Relaxed structures: Sn4BiP2

In Sn4BiP2, a fraction x of the P atoms was replaced by As. Every composition used one cell of 14 atoms with 4 of these sites, and the atoms and the lattice relaxed.

Sn4BiP2 (C2/m), relaxed in PBEsol:
{"group": "C2/m", "cell": {"a": 6.872, "b": 3.993, "c": 12.959, "beta": 100.38}, "sites": [["Bi", "2a", 0, 0, 0], ["P", "4i", 0.0663, 0.5, 0.7006], ["Sn", "4i", 0.1386, 0, 0.413], ["Sn", "4i", 0.2236, 0.5, 0.1695]]}

Sn4BiP2 (C2/m), relaxed in r2SCAN:
{"group": "C2/m", "cell": {"a": 7.078, "b": 4.092, "c": 12.714, "beta": 100.76}, "sites": [["Bi", "2a", 0, 0, 0], ["P", "4i", 0.0665, 0.5, 0.7], ["Sn", "4i", 0.1378, 0, 0.4095], ["Sn", "4i", 0.2231, 0.5, 0.1632]]}

Sn4BiAsP (P21/m), relaxed in r2SCAN:
{"group": "P2_1/m", "cell": {"a": 7.196, "b": 4.163, "c": 12.67, "beta": 101.15}, "sites": [["As", "2e", 0.3184, 0.75, 0.7018], ["Bi", "2e", 0.247, 0.25, 0.9978], ["P", "2e", 0.1847, 0.75, 0.3006], ["Sn", "2e", 0.0196, 0.75, 0.838], ["Sn", "2e", 0.1041, 0.25, 0.5893], ["Sn", "2e", 0.3817, 0.25, 0.4103], ["Sn", "2e", 0.4635, 0.75, 0.1562]]}

Sn8Bi2As3P (Pm), relaxed in r2SCAN:
{"group": "Pm", "cell": {"a": 7.233, "b": 4.208, "c": 12.657, "beta": 101.35}, "sites": [["As", "1a", 0.5675, 0, 0.6997], ["As", "1b", 0.0648, 0.5, 0.6978], ["As", "1b", 0.9324, 0.5, 0.297], ["Bi", "1a", 0.0006, 0, 0.0015], ["Bi", "1b", 0.4983, 0.5, 0.9992], ["P", "1a", 0.4327, 0, 0.2973], ["Sn", "1a", 0.1466, 0, 0.4097], ["Sn", "1a", 0.279, 0, 0.8463], ["Sn", "1a", 0.7147, 0, 0.1597], ["Sn", "1a", 0.8594, 0, 0.5856], ["Sn", "1b", 0.2264, 0.5, 0.1628], ["Sn", "1b", 0.3628, 0.5, 0.5875], ["Sn", "1b", 0.6286, 0.5, 0.4073], ["Sn", "1b", 0.786, 0.5, 0.8488]]}

Sn4BiAs2 (C2/m), relaxed in PBEsol:
{"group": "C2/m", "cell": {"a": 7.173, "b": 4.172, "c": 12.623, "beta": 101.04}, "sites": [["As", "4i", 0.067, 0.5, 0.7021], ["Bi", "2a", 0, 0, 0], ["Sn", "4i", 0.1386, 0, 0.4152], ["Sn", "4i", 0.2208, 0.5, 0.1597]]}

Sn4BiAs2 (C2/m), relaxed in r2SCAN:
{"group": "C2/m", "cell": {"a": 7.267, "b": 4.24, "c": 12.664, "beta": 101.42}, "sites": [["As", "4i", 0.0669, 0.5, 0.7013], ["Bi", "2a", 0, 0, 0], ["Sn", "4i", 0.1378, 0, 0.4117], ["Sn", "4i", 0.2171, 0.5, 0.155]]}
